Relaxed structures: Sn2GeSi

Films of Sn2GeSi with (11-20) faces were cut to different thicknesses. Hydrogen caps every broken bond. The in-plane lattice was held at the bulk's, and all atoms relaxed.

The (11-20) surface of Sn2GeSi (P3m1), 4.3 Å film, hydrogen-capped, relaxed in PBE (GPAW):
16
Lattice="7.2362 0 0 0 7.4234 0 0 0 17.8439" pbc="T T F"
H 0.208 2.238 6.388
H 7.027 5.169 6.407
H 3.786 1.71 6.737
H 3.421 5.682 6.715
Sn 0.602 1.271 7.77
Sn 6.661 6.15 7.789
Si 3.208 1.153 8.012
Ge 4.007 6.278 8.043
Ge 4.007 2.567 9.8
Si 3.208 4.864 9.832
Sn 6.661 2.438 10.055
Sn 0.602 4.983 10.074
H 3.421 1.97 11.129
H 3.786 5.421 11.107
H 7.027 1.457 11.437
H 0.208 5.95 11.456

The (11-20) surface of Sn2GeSi (P3m1), 6.4 Å film, hydrogen-capped, relaxed in PBE (GPAW):
20
Lattice="7.2362 0 0 0 7.4234 0 0 0 19.9852" pbc="T T F"
H 0.298 2.264 6.308
H 6.945 5.154 6.306
H 3.852 1.718 6.847
H 3.349 5.682 6.798
Sn 0.616 1.265 7.691
Sn 6.649 6.153 7.695
Si 3.217 1.164 8.098
Ge 3.999 6.259 8.11
Sn 6.686 2.418 9.993
Ge 3.982 2.513 9.993
Si 3.222 4.91 9.993
Sn 0.576 4.99 9.993
Si 3.217 1.164 11.887
Ge 3.999 6.259 11.875
Sn 0.616 1.265 12.294
Sn 6.649 6.153 12.29
H 3.852 1.718 13.139
H 3.349 5.682 13.187
H 0.298 2.264 13.677
H 6.945 5.154 13.679

The (11-20) surface of Sn2GeSi (P3m1), 8.6 Å film, hydrogen-capped, relaxed in PBE (GPAW):
24
Lattice="7.2362 0 0 0 7.4234 0 0 0 22.1266" pbc="T T F"
H 0.374 2.258 6.227
H 6.869 5.158 6.232
H 3.89 1.729 6.931
H 3.312 5.669 6.89
Sn 0.623 1.261 7.626
Sn 6.644 6.158 7.634
Si 3.207 1.163 8.153
Ge 4.011 6.262 8.17
Sn 6.677 2.428 9.911
Sn 0.585 4.984 9.916
Ge 3.968 2.497 10.068
Si 3.234 4.929 10.071
Si 3.234 1.218 12.055
Ge 3.968 6.208 12.059
Sn 0.585 1.272 12.21
Sn 6.677 6.14 12.216
Ge 4.011 2.55 13.956
Si 3.207 4.875 13.974
Sn 6.644 2.447 14.492
Sn 0.623 4.973 14.5
H 3.312 1.958 15.237
H 3.89 5.441 15.195
H 6.869 1.446 15.895
H 0.374 5.97 15.9
